Computed properties of FeCo3B4 (Cmc21)

This crystal was derived from FeB (Pnma) by replacing 75% of the Fe by Co in an ordered pattern.

The geometry is from PBEsol (VASP, 520 eV cutoff) under symmetry constraints. Single-point runs followed with r2SCAN (VASP). Values from the machine-learned potential PET-OMat-S follow a separate relaxation.

Computing times, on virtual CPUs of a shared Intel Xeon server
Method | k-points | One run
PBEsol (VASP) | 6×6×6 | not given
r2SCAN (VASP) | 6×6×6 | not given
OFR2 (VASP) | 6×6×6 | not given
PET-OMat-S | n/a | under 1 s on 1 CPU
PBEsol+DMFT (w2dynamics) | 8×8×8 | 9.8 min on 16 CPUs
One run is the wall time to compute the 16-atom cell from scratch, at fixed geometry with those k-points, plus any analysis of its bands, orbitals and charges, which differs between methods. DMFT's k-points and times are for primitive cells, which can have fewer atoms, and one run covers its bands and all the iterations of its loop.

Bulk FeCo3B4 was computed with parallel spins. At its relaxed geometry under PBEsol, one antiparallel start ends within 15 meV per magnetic atom, so the true order is left open.

Method | Formation energy (eV/atom) | Spin moment per atom (μB) | Volume per atom (Å³) | Bulk modulus (GPa)
PBEsol | −0.458 | 0.09 | 7.56 | n/a
PET-OMat-S | −0.364 | n/a | 7.79 | 295
r2SCAN | n/a | 0.13 | n/a | n/a

It has no band gap in PBEsol, and the states at the Fermi level are mainly Co d and Fe d. Dynamical mean-field theory (PBEsol+DMFT in w2dynamics; U = 7.3 eV and J = 0.88 eV on Co d; U = 6.6 eV and J = 0.82 eV on Fe d) describes the paramagnet at 600 K. Such results depend on U and J. The paramagnet is a Fermi liquid. It has a mass enhancement of 1.4 and no large unscreened d moment.

At 0 K, PET-OMat-S finds no imaginary vibration at the zone centre. Its PBEsol energy of mixing from FeB and CoB in the Pnma structure is +21 meV/atom.

The crystal is orthorhombic (Cmc21). Its primitive cell in extended XYZ format, in Å:
16
Lattice="0 3.0504 3.8841 0 -3.0504 3.8841 5.1038 0 0" pbc="T T T"
B 0.178 0.763 2.422
B 0.178 0.762 6.306
B 4.925 -0.763 5.319
B 4.93 -0.763 1.459
B 2.373 -0.763 4.392
B 2.379 2.288 4.367
B 2.73 0.762 3.404
B 2.73 -2.287 3.404
Co 0.91 -2.28 4.372
Co 0.91 0.755 4.372
Co 4.204 2.288 3.389
Co 1.652 -0.763 2.437
Co 3.462 0.77 1.454
Co 3.462 0.755 5.338
Fe 4.179 -0.763 3.377
Fe 1.627 -0.763 6.333